Relaxed structures: InGaSSe

One point defect at a time was put into InGaSSe: In-on-Se antisite (next to 3 In); In vacancy (next to 1 Ga and 3 S). The perfect cell has 32 atoms. Its lattice was held, and the atoms relaxed.

InGaSSe (R3m), relaxed in r2SCAN+D3(BJ):
{"group": "R3m", "cell": {"a": 3.798, "c": 48.665}, "sites": [["Ga", "3a", 0, 0, 0.4438], ["Ga", "3a", 0, 0, 0.9439], ["In", "3a", 0, 0, 0.4976], ["In", "3a", 0, 0, 0.9975], ["S", "3a", 0, 0, 0.0906], ["S", "3a", 0, 0, 0.1892], ["Se", "3a", 0, 0, 0.5872], ["Se", "3a", 0, 0, 0.6927]]}

InGaSSe (R3m), relaxed in rVV10:
{"group": "R3m", "cell": {"a": 3.885, "c": 48.344}, "sites": [["Ga", "3a", 0, 0, 0.4432], ["Ga", "3a", 0, 0, 0.9432], ["In", "3a", 0, 0, 0.4984], ["In", "3a", 0, 0, 0.9982], ["S", "3a", 0, 0, 0.0895], ["S", "3a", 0, 0, 0.1903], ["Se", "3a", 0, 0, 0.5858], ["Se", "3a", 0, 0, 0.6939]]}

A neutral In-on-Se antisite (next to 3 In) in InGaSSe (R3m), 32-atom cell, relaxed in r2SCAN+D3(BJ):
{"group": "R3m", "cell": {"a": 7.596, "c": 48.665}, "sites": [["Ga", "3a", 0, 0, 0.4419], ["Ga", "3a", 0, 0, 0.9458], ["Ga", "9b", 0.0018, 0.5009, 0.4411], ["Ga", "9b", 0.168, 0.3361, 0.2783], ["In", "3a", 0, 0, 0.2121], ["In", "3a", 0, 0, 0.4957], ["In", "3a", 0, 0, 0.9994], ["In", "9b", 0.1669, 0.3337, 0.332], ["In", "9b", 0.18, 0.36, 0.8281], ["S", "3a", 0, 0, 0.591], ["S", "3a", 0, 0, 0.6901], ["S", "9b", 0.002, 0.501, 0.592], ["S", "9b", 0.1677, 0.3354, 0.0235], ["Se", "3a", 0, 0, 0.0846], ["Se", "9b", 0.0031, 0.5015, 0.0846], ["Se", "9b", 0.1695, 0.339, 0.5233]]}

A neutral In-on-Se antisite (next to 3 In) in InGaSSe (R3m), 32-atom cell, relaxed in rVV10:
{"group": "R3m", "cell": {"a": 7.77, "c": 48.344}, "sites": [["Ga", "3a", 0, 0, 0.0583], ["Ga", "3a", 0, 0, 0.5554], ["Ga", "9b", 0.0045, 0.5022, 0.5556], ["Ga", "9b", 0.1677, 0.3353, 0.3931], ["In", "3a", 0, 0, 0.003], ["In", "3a", 0, 0, 0.2867], ["In", "3a", 0, 0, 0.5003], ["In", "9b", 0.0007, 0.5004, 0.5006], ["In", "9b", 0.0246, 0.5123, 0.0046], ["S", "3a", 0, 0, 0.8088], ["S", "3a", 0, 0, 0.9104], ["S", "9b", 0.0016, 0.5008, 0.809], ["S", "9b", 0.1669, 0.3339, 0.2425], ["Se", "3a", 0, 0, 0.4167], ["Se", "9b", 0.0064, 0.5032, 0.3085], ["Se", "9b", 0.1688, 0.3376, 0.75]]}

A neutral In vacancy (next to 1 Ga and 3 S) in InGaSSe (R3m), 32-atom cell, spin-polarized, relaxed in r2SCAN+D3(BJ):
{"group": "R3m", "cell": {"a": 7.596, "c": 48.665}, "sites": [["Ga", "3a", 0, 0, 0.4428], ["Ga", "3a", 0, 0, 0.9304], ["Ga", "9b", 0.1673, 0.3346, 0.7757], ["Ga", "9b", 0.1751, 0.3503, 0.2819], ["In", "3a", 0, 0, 0.4966], ["In", "9b", 0.0092, 0.5046, 0.0031], ["In", "9b", 0.1669, 0.3339, 0.8295], ["S", "3a", 0, 0, 0.5912], ["S", "3a", 0, 0, 0.6916], ["S", "9b", 0.0341, 0.517, 0.686], ["S", "9b", 0.1692, 0.3384, 0.9262], ["Se", "3a", 0, 0, 0.0856], ["Se", "3a", 0, 0, 0.1917], ["Se", "9b", 0.0014, 0.5007, 0.0861], ["Se", "9b", 0.1672, 0.3345, 0.525]]}

A neutral In vacancy (next to 1 Ga and 3 S) in InGaSSe (R3m), 32-atom cell, spin-polarized, relaxed in rVV10 (doubtful):
{"group": "R3m", "cell": {"a": 7.77, "c": 48.344}, "sites": [["Ga", "3a", 0, 0, 0.0704], ["Ga", "3a", 0, 0, 0.558], ["Ga", "9b", 0.002, 0.501, 0.5584], ["Ga", "9b", 0.0169, 0.5085, 0.0517], ["In", "3a", 0, 0, 0.5028], ["In", "9b", 0.0012, 0.5006, 0.5031], ["In", "9b", 0.1727, 0.3454, 0.3289], ["S", "3a", 0, 0, 0.3077], ["S", "3a", 0, 0, 0.4098], ["S", "9b", 0.0039, 0.5019, 0.4084], ["S", "9b", 0.1841, 0.3683, 0.6463], ["Se", "3a", 0, 0, 0.8069], ["Se", "3a", 0, 0, 0.9161], ["Se", "9b", 0.001, 0.5005, 0.8072], ["Se", "9b", 0.1673, 0.3345, 0.2486]]}
